Magnetic moments of Li2Ti2CrO7 (P21/m)

The starting structure is that of Li2Ti3O7 (P21/m), with the Ti on one of its sites replaced by Cr.

VASP relaxed the atoms and the lattice in PBE+U, with PBE PAW potentials (Li_sv, O, Ti_pv, Cr_pv), a 520 eV cutoff, Gaussian smearing of 0.05 eV, U = 3.7 eV on Cr d and 3×6×3 k-points along the computed cell's own vectors. r2SCAN was run once at that geometry, with no U, from the same starting spins. Its potential for Cr has the 3p shell in the core. The spins are collinear and spin–orbit coupling is left out, so no moment has an orbital part. An atom's moment is the part within a sphere round it, so the atoms' moments needn't add up to the cell's. In a test, such moments on V to Ni lay typically 0.2 to 0.4 μB from measured ordered moments. In a test, a search of spin orders like the one below ended with antiparallel spins for three in four known antiferromagnets, and with parallel ones for seven in eight ferromagnets.

Computing times, on virtual CPUs of a shared server
Method | k-points | Work | Runs | Total CPU time
PBE+U (VASP) | 3×6×3 | 1 cell of 24 atoms, relaxed | 3 | 1.7 h
r2SCAN (VASP) | 3×6×3 | 1 cell of 24 atoms, fixed geometry | 1 | 90 min
A total includes any relaxation, mostly from another method's geometry, and further runs for band edges, spin states, other properties or references, whose cells and meshes can differ.

The PBE+U formation energy is against the pure elements, each relaxed by the same method but with no U on Cr. It includes the fitted corrections of Wang et al. (2021) that the Materials Project uses: −0.687 eV for each O and −1.999 eV for each Cr. In a test on known compounds, such values lay typically 0.05 eV per atom from measured enthalpies, and over 0.18 in one case of ten. It doesn't show whether the crystal is stable against other compounds.

The crystal is monoclinic, P21/m (No. 11), with a = 7.560 Å, b = 3.745 Å, c = 9.385 Å, β = 96.8°. These and the sites are of the conventional cell, and the computed one has 24 atoms.

Element | Site | Position | Spin moment in PBE+U (μB) | Spin moment in r2SCAN (μB)
Li | 2e | 0.4019, 1/4, 0.1758 | 0.00 | 0.00
Li | 2e | 0.5727, 1/4, 0.5919 | 0.00 | 0.00
O | 2e | 0.2571, 3/4, 0.1656 | 0.00 | 0.00
O | 2e | 0.1808, 3/4, 0.4520 | 0.00 | 0.00
O | 2e | 0.5151, 1/4, 0.3761 | −0.07 | −0.08
O | 2e | 0.6451, 1/4, 0.1297 | 0.00 | 0.01
O | 2e | 0.9871, 1/4, 0.2485 | −0.01 | 0.00
O | 2e | 0.1999, 1/4, 0.6647 | −0.02 | −0.01
O | 2e | 0.0948, 1/4, 0.9535 | 0.00 | 0.00
Ti | 2e | 0.8343, 1/4, 0.0302 | 0.01 | 0.01
Ti | 2e | 0.0526, 3/4, 0.2846 | 0.02 | 0.02
Cr | 2e | 0.7372, 1/4, 0.3372 | 2.05 | 1.98

Property | Method and value
Net spin moment of the 24-atom cell | PBE+U gives 4.00 μB, r2SCAN gives 4.00 μB
Formation energy | PBE+U gives −2.835 eV/atom
Volume | PBE+U gives 10.99 Å³ per atom

In PBE+U the state given has parallel spins, and a gap at the computed k-points. Its spins started with sizes of 0.6 μB on Ti and 4 μB on Cr. The crystal was first relaxed from a start with parallel spins, and one other pattern of signs was then tried at that geometry. The first state is the one given. The other had antiparallel spins that cancel, and lay within 1 meV per atom of Cr of it, above or below. So small a difference leaves the true order open. The relaxation kept the symmetry of the atoms and their starting spins. Any distortions of under 0.02 Å were then averaged out.